Relaxed structures: B2NP

In B2NP, every P atom was replaced by As or Sb. Each began in the structure of B2NP, and the atoms and the lattice relaxed within its symmetry.

B2NAs (P-3m1), unstable to distortion according to a learned potential, relaxed in rev-vdW-DF2 (VASP):
{"group": "P-3m1", "cell": {"a": 2.599, "c": 6.638}, "sites": [["As", "1b", 0, 0, 0.5], ["B", "2d", "1/3", "2/3", 0.1464], ["N", "1a", 0, 0, 0]]}

B2NSb (P-3m1), unstable to distortion according to a learned potential, relaxed in rev-vdW-DF2 (VASP):
{"group": "P-3m1", "cell": {"a": 2.819, "c": 6.836}, "sites": [["B", "2d", "1/3", "2/3", 0.141], ["N", "1a", 0, 0, 0], ["Sb", "1b", 0, 0, 0.5]]}
